Relaxed structures: VMoSTe3

One point defect at a time was put into VMoSTe3: S-on-Mo antisite; Te vacancy (site 1 of 3). The perfect cell has 24 atoms. Its lattice was held, and the atoms relaxed.

A neutral S-on-Mo antisite in VMoSTe3 (P3m1), 24-atom cell, spin-polarized, relaxed in rVV10:
{"group": "P3m1", "cell": {"a": 7.03, "c": 13.599}, "sites": [["Mo", "3d", 0.5086, 0.0172, 0.7205], ["S", "1a", 0, 0, 0.7782], ["S", "1b", "1/3", "2/3", 0.6217], ["S", "3d", 0.344, 0.172, 0.6226], ["Te", "1a", 0, 0, 0.1245], ["Te", "1a", 0, 0, 0.3889], ["Te", "1b", "1/3", "2/3", 0.8581], ["Te", "3d", 0.001, 0.5005, 0.1256], ["Te", "3d", 0.3635, 0.1817, 0.8752], ["Te", "3d", 0.5004, 0.0008, 0.3894], ["V", "1b", "1/3", "2/3", 0.258], ["V", "3d", 0.3332, 0.1666, 0.2569]]}

A neutral Te vacancy (site 1 of 3) in VMoSTe3 (P3m1), 24-atom cell, spin-polarized, relaxed in rVV10:
{"group": "P3m1", "cell": {"a": 7.03, "c": 13.599}, "sites": [["Mo", "1a", 0, 0, 0.7338], ["Mo", "3d", 0.5003, 0.0006, 0.7351], ["S", "1b", "1/3", "2/3", 0.6293], ["S", "3d", 0.3336, 0.1668, 0.6284], ["Te", "1a", 0, 0, 0.301], ["Te", "1b", "1/3", "2/3", 0.8729], ["Te", "3d", 0.0063, 0.5032, 0.1219], ["Te", "3d", 0.0078, 0.5039, 0.4035], ["Te", "3d", 0.3317, 0.1658, 0.8735], ["V", "1b", "1/3", "2/3", 0.2611], ["V", "3d", 0.4162, 0.2081, 0.2628]]}
